Relaxed structures: Mg2VO4

In Mg2VO4, the spins of the V atoms were started parallel, alternating in sign from one plane of V to the next, or absent. Indices refer to the conventional cell of the ordered crystal (Fd-3m). The atoms, the lattice and the sizes of the moments relaxed in each state.

Mg2VO4 (Fd-3m), spins ferromagnetic, relaxed in r2SCAN (VASP):
{"group": "Fd-3m", "origin": 2, "cell": {"a": 8.322}, "sites": [["Mg", "16d", 0, 0, 0.5], ["O", "32e", 0.0012, 0.0012, 0.7488], ["V", "8a", 0.125, 0.125, 0.125]]}

Mg2VO4 (Fd-3m), spins ferromagnetic, relaxed in PBEsol (GPAW):
{"group": "Fd-3m", "origin": 2, "cell": {"a": 8.341}, "sites": [["Mg", "16c", 0, 0, 0], ["O", "32e", 0.0007, 0.0007, 0.2493], ["V", "8b", 0.125, 0.125, 0.625]]}

Mg2VO4 (Fd-3m), spins alternating (001) planes, relaxed in r2SCAN (VASP):
{"group": "Fd-3m", "origin": 2, "cell": {"a": 8.319}, "sites": [["Mg", "16c", 0, 0, 0], ["O", "32e", 0.0013, 0.0013, 0.2487], ["V", "8b", 0.125, 0.125, 0.625]]}

Mg2VO4 (Fd-3m), spins alternating (001) planes, relaxed in PBEsol (GPAW):
{"group": "Fd-3m", "origin": 2, "cell": {"a": 8.339}, "sites": [["Mg", "16c", 0, 0, 0], ["O", "32e", 0.0008, 0.0008, 0.2492], ["V", "8b", 0.125, 0.125, 0.625]]}

Mg2VO4 (Fd-3m), no spin, relaxed in r2SCAN (VASP):
{"group": "Fd-3m", "origin": 2, "cell": {"a": 8.318}, "sites": [["Mg", "16d", 0, 0, 0.5], ["O", "32e", 0.001, 0.001, 0.749], ["V", "8a", 0.125, 0.125, 0.125]]}

Mg2VO4 (Fd-3m), no spin, relaxed in PBEsol (GPAW):
{"group": "Fd-3m", "origin": 2, "cell": {"a": 8.339}, "sites": [["Mg", "16d", 0, 0, 0.5], ["O", "32e", 0.0006, 0.0006, 0.7494], ["V", "8a", 0.125, 0.125, 0.125]]}
